Relaxed structures: Sr2CaMoN4

One point defect at a time was put into Sr2CaMoN4: Ca vacancy; Sr vacancy. The perfect cell has 32 atoms. Its lattice was held, and the atoms relaxed.

Sr2CaMoN4 (Pmn21), relaxed in r2SCAN:
{"group": "Pmn2_1", "cell": {"a": 7.678, "b": 6.89, "c": 5.569}, "sites": [["Ca", "2a", 0, 0.3581, 0.5035], ["Mo", "2a", 0, 0.6704, 0.0315], ["N", "2a", 0, 0.411, 0.9291], ["N", "2a", 0, 0.6622, 0.3598], ["N", "4b", 0.2098, 0.8035, 0.9576], ["Sr", "4b", 0.2438, 0.1754, 0.9957]]}

A neutral Ca vacancy in Sr2CaMoN4 (Pmn21), 32-atom cell, spin-polarized, relaxed in r2SCAN:
31
Lattice="0 -6.8897 -5.5692 0 6.8897 -5.5692 7.6781 0 5.5692" pbc="T T T"
Ca 0 -2.507 -8.569
Sr 1.915 1.282 -8.393
N 3.715 -2.328 -6.338
N 0 -2.901 -6.173
Sr 5.823 -1.276 -5.784
N 1.629 1.339 -5.806
Mo 0 -4.637 -5.472
Ca 3.815 2.456 -5.545
N 0 4.02 -5.493
Sr 1.788 -1.263 -5.437
Mo 0 2.197 -5.29
N 0 -4.366 -3.68
N 0 2.118 -3.459
N 3.846 -4.025 -3.21
N 3.832 2.864 -3.21
N 5.581 -1.334 -3.085
N 2.097 5.555 -3.085
N 2.528 -1.198 -3.003
Sr 2.034 1.217 -2.759
Sr 5.763 1.282 -2.824
Mo 4.001 -2.241 -2.601
Mo 3.677 4.649 -2.601
N 3.963 -2.328 -0.769
N 6.059 -5.581 -0.198
Sr 1.855 -1.276 -0.215
N 1.619 1.309 -0.198
N 6.049 1.339 -0.237
Ca 3.863 2.456 0.024
Sr 5.89 -1.263 0.133
N 5.15 -1.198 2.566
Sr 5.644 1.217 2.81

A neutral Ca vacancy in Sr2CaMoN4 (Pmn21), 32-atom cell, spin-polarized, relaxed in PBEsol:
31
Lattice="0 -6.8589 -5.4793 0 6.8589 -5.4793 7.6458 0 5.4793" pbc="T T T"
Ca 0 -2.504 -8.411
Sr 1.905 1.253 -8.281
N 3.707 -2.307 -6.213
N 0 -2.866 -6.078
Sr 5.801 -1.257 -5.703
N 1.63 1.326 -5.707
Ca 3.803 2.447 -5.47
Mo 0 -4.595 -5.372
Sr 1.771 -1.27 -5.351
N 0 4.012 -5.417
Mo 0 2.185 -5.22
N 0 -4.396 -3.588
N 0 2.104 -3.396
N 3.821 -4.019 -3.151
N 3.824 2.84 -3.151
N 5.566 -1.33 -3.04
N 2.08 5.529 -3.04
N 2.506 -1.183 -2.943
Sr 5.74 1.253 -2.802
Sr 2.032 1.218 -2.723
Mo 3.979 -2.226 -2.567
Mo 3.666 4.633 -2.567
N 3.939 -2.307 -0.734
N 6.012 -5.541 -0.186
Sr 1.845 -1.257 -0.224
N 1.634 1.317 -0.186
N 6.016 1.326 -0.228
Ca 3.843 2.447 0.01
Sr 5.874 -1.27 0.128
N 5.14 -1.183 2.536
Sr 5.614 1.218 2.756

A neutral Sr vacancy in Sr2CaMoN4 (Pmn21), 32-atom cell, spin-polarized, relaxed in r2SCAN:
31
Lattice="0 -6.8897 -5.5692 0 6.8897 -5.5692 7.6781 0 5.5692" pbc="T T T"
Ca 0.162 -2.523 -8.592
Sr 1.938 1.122 -8.632
N 2.305 -1.369 -8.337
N 3.941 -2.328 -6.24
N 1.578 1.339 -6.001
Sr 1.861 -1.195 -5.735
Sr 5.921 -1.129 -5.596
Ca 3.579 2.584 -5.501
N 7.643 2.496 -3.562
N 0.077 2.12 -3.54
N 3.847 -4.096 -3.204
N 2.276 -1.384 -3.227
N 5.497 -1.391 -3.074
N 3.779 2.797 -3.081
Sr 5.72 1.241 -2.852
Mo 3.875 -2.29 -2.727
Sr 1.998 1.07 -2.588
Ca 0.145 -2.427 -2.533
Mo 3.894 4.601 -2.5
N 3.695 -2.232 -0.912
N 7.615 -2.774 -0.569
N 5.974 -5.427 -0.166
N 6.036 1.285 -0.246
N 1.555 1.554 -0.178
N 7.628 3.961 -0.2
Sr 5.723 -1.232 -0.002
Ca 3.905 2.444 0.009
Mo 7.604 -4.484 0.181
Mo 7.672 2.151 0.197
N 5.52 -1.374 2.629
Sr 5.695 1.202 2.839

A neutral Sr vacancy in Sr2CaMoN4 (Pmn21), 32-atom cell, spin-polarized, relaxed in PBEsol:
31
Lattice="0 -6.8589 -5.4793 0 6.8589 -5.4793 7.6458 0 5.4793" pbc="T T T"
Ca 0.152 -2.513 -8.46
Sr 1.907 1.108 -8.497
N 2.299 -1.363 -8.219
N 3.93 -2.322 -6.137
N 1.566 1.323 -5.91
Sr 1.865 -1.192 -5.64
Sr 5.886 -1.124 -5.503
Ca 3.572 2.566 -5.464
N 0.071 2.106 -3.453
N 7.616 2.494 -3.493
N 2.253 -1.371 -3.195
N 3.798 -4.093 -3.11
N 5.473 -1.371 -3.004
N 3.764 2.769 -3.044
Sr 5.698 1.243 -2.817
Mo 3.83 -2.266 -2.657
Sr 1.989 1.042 -2.552
Ca 0.195 -2.403 -2.478
Mo 3.89 4.569 -2.48
N 3.696 -2.212 -0.855
N 7.598 -2.739 -0.576
N 5.953 -5.405 -0.17
N 5.988 1.285 -0.227
N 1.561 1.547 -0.165
N 7.591 3.955 -0.172
Sr 5.717 -1.232 -0.034
Ca 3.866 2.43 0.016
Mo 7.582 -4.451 0.153
Mo 7.632 2.143 0.194
N 5.519 -1.379 2.589
Sr 5.658 1.192 2.777
